Relaxed structures: Cu3Sn

Films of Cu3Sn with (0001) faces were cut to different thicknesses. Each has the bulk's composition, and bare surfaces. The in-plane lattice was held at the bulk's, and all atoms relaxed.

Cu3Sn (P63/mmc), relaxed in BLYP (SIESTA):
{"group": "P6_3/mmc", "cell": {"a": 5.819, "c": 4.304}, "sites": [["Cu", "6h", 0.1497, 0.2995, 0.75], ["Sn", "2c", "1/3", "2/3", 0.25]]}

The (0001) surface of Cu3Sn (P63/mmc), 4.3 Å film, relaxed in r2SCAN (VASP):
8
Lattice="5.5248 0 0 -2.7624 4.7846 0 0 0 15.1306" pbc="T T F"
Sn 2.762 1.595 6.323
Cu 0 1.548 6.568
Cu -1.422 4.011 6.568
Cu 1.422 4.011 6.568
Cu 1.34 0.774 8.562
Cu 4.185 0.774 8.562
Cu 2.762 3.237 8.562
Sn 0 3.19 8.807

The (0001) surface of Cu3Sn (P63/mmc), 4.3 Å film, relaxed in BLYP (SIESTA):
8
Lattice="5.818 0 0 -2.909 5.0386 0 0 0 15.1306" pbc="T T F"
Sn 2.909 1.68 6.227
Cu 0 1.621 6.588
Cu -1.505 4.228 6.588
Cu 1.505 4.228 6.588
Cu 1.404 0.811 8.543
Cu 4.414 0.811 8.543
Cu 2.909 3.417 8.543
Sn 0 3.359 8.904

The (0001) surface of Cu3Sn (P63/mmc), 6.4 Å film, relaxed in r2SCAN (VASP):
12
Lattice="5.5248 0 0 -2.7624 4.7846 0 0 0 17.2613" pbc="T T F"
Sn 2.762 1.595 6.232
Cu 0 1.486 6.564
Cu -1.476 4.042 6.564
Cu 1.476 4.042 6.564
Cu 1.396 0.806 8.631
Cu 4.129 0.806 8.631
Sn 0 3.19 8.631
Cu 2.762 3.172 8.631
Cu 0 1.486 10.697
Cu -1.476 4.042 10.697
Cu 1.476 4.042 10.697
Sn 2.762 1.595 11.029

The (0001) surface of Cu3Sn (P63/mmc), 6.4 Å film, relaxed in BLYP (SIESTA):
12
Lattice="5.818 0 0 -2.909 5.0386 0 0 0 17.2613" pbc="T T F"
Sn 2.909 1.68 6.04
Cu 0 1.472 6.615
Cu -1.634 4.302 6.615
Cu 1.634 4.302 6.615
Cu 1.564 0.903 8.631
Cu 4.254 0.903 8.631
Cu 2.909 3.232 8.631
Sn 0 3.359 8.631
Cu 0 1.472 10.646
Cu -1.634 4.302 10.646
Cu 1.634 4.302 10.646
Sn 2.909 1.68 11.222

The (0001) surface of Cu3Sn (P63/mmc), 8.5 Å film, relaxed in r2SCAN (VASP):
16
Lattice="5.5248 0 0 -2.7624 4.7846 0 0 0 19.3919" pbc="T T F"
Sn 2.762 1.595 6.316
Cu 0 1.472 6.548
Cu -1.488 4.049 6.548
Cu 1.488 4.049 6.548
Cu 1.331 0.769 8.647
Cu 4.193 0.769 8.647
Sn 0 3.19 8.566
Cu 2.762 3.247 8.647
Cu 0 1.537 10.745
Cu -1.431 4.016 10.745
Cu 1.431 4.016 10.745
Sn 2.762 1.595 10.826
Cu 1.274 0.736 12.844
Cu 4.25 0.736 12.844
Cu 2.762 3.313 12.844
Sn 0 3.19 13.076

The (0001) surface of Cu3Sn (P63/mmc), 8.5 Å film, relaxed in BLYP (SIESTA):
16
Lattice="5.818 0 0 -2.909 5.0386 0 0 0 19.3919" pbc="T T F"
Sn 2.909 1.68 6.228
Cu 0 1.496 6.526
Cu -1.613 4.29 6.526
Cu 1.613 4.29 6.526
Cu 1.364 0.787 8.63
Cu 4.454 0.787 8.63
Sn 0 3.359 8.557
Cu 2.909 3.464 8.63
Cu 0 1.575 10.762
Sn 2.909 1.68 10.835
Cu -1.545 4.251 10.762
Cu 1.545 4.251 10.762
Cu 1.296 0.748 12.866
Cu 4.522 0.748 12.866
Cu 2.909 3.542 12.866
Sn 0 3.359 13.164
